Trigonal ReMn2AlO6 from first principles

The starting structure is that of Mn2FeWO6 (R3), with Fe replaced by Al, and W replaced by Re.

Method
VASP relaxed the atoms and the lattice in PBE+U, with PBE PAW potentials (O, Al, Mn_pv, Re), a 520 eV cutoff, Gaussian smearing of 0.05 eV, U = 3.9 eV on Mn d and 5×5×5 k-points along the computed cell's own vectors. r2SCAN was run once at that geometry, with no U, from the same starting spins. The spins are collinear and spin–orbit coupling is left out, so no moment has an orbital part. An atom's moment is the part within a sphere round it, so the atoms' moments needn't add up to the cell's. In a test, such moments on V to Ni lay typically 0.2 to 0.4 μB from measured ordered moments. In a test, a search of spin orders like the one below ended with antiparallel spins for three in four known antiferromagnets, and with parallel ones for seven in eight ferromagnets.

Computing times, on virtual CPUs of a shared Intel Xeon server
Method | k-points | Work | Runs | Total CPU time
PBE+U (VASP) | 5×5×5 | 1 cell of 10 atoms, relaxed | 8 | 24 min
r2SCAN (VASP) | 5×5×5 | 1 cell of 10 atoms, fixed geometry | 1 | 7.5 min
A total includes any relaxation, mostly from another method's geometry, and further runs for band edges, spin states, other properties or references, whose cells and meshes can differ.

In a metal, r2SCAN tends to overstate moments. The PBE+U formation energy is against the pure elements, each relaxed by the same method but with no U on Mn. It includes the fitted corrections of Wang et al. (2021) that the Materials Project uses: −0.687 eV for each O and −1.668 eV for each Mn. In a test on known compounds, such values lay typically 0.05 eV per atom from measured enthalpies, and over 0.18 in one case of ten. It doesn't show whether the crystal is stable against other compounds.

Results
Net spin moment of the 10-atom cell: PBE+U gives 8.00 μB, r2SCAN gives 8.00 μB
Formation energy: PBE+U gives −2.267 eV/atom
Volume: PBE+U gives 10.66 Å³ per atom

In PBE+U the state given has antiparallel spins that don't cancel, and no gap or one of under 0.1 eV. Its spins started with sizes of 5 μB on Mn and 1 μB on Re. The crystal was first relaxed from a start with parallel spins, and two other patterns of signs were then tried at that geometry. The lower lay 58 meV per atom of Mn or Re below the first state, so it was relaxed in its turn and is the one given. The first had parallel spins, with a net moment of 12.00 μB for this cell. An order that wasn't tried may lie lower. The relaxation kept the symmetry of the atoms and their starting spins. Any distortions of under 0.02 Å were then averaged out.

Structure
The crystal is trigonal, R3 (No. 146, hexagonal axes), with a = 5.222 Å, c = 13.540 Å. These and the sites are of the conventional cell, and the computed one has 10 atoms.

Element | Site | Position | Spin moment in PBE+U (μB) | Spin moment in r2SCAN (μB)
O | 9b | 0.6068, 0.0021, 0.2362 | 0.01 | 0.04
O | 9b | 0.0664, 0.3452, 0.0733 | −0.01 | 0.00
Al | 3a | 0, 0, 0.4957 | −0.01 | −0.01
Mn | 3a | 0, 0, 0.7741 | 4.56 | 4.45
Mn | 3a | 0, 0, 0.2721 | 4.59 | 4.50
Re | 3a | 0, 0, 0.9936 | −1.47 | −1.50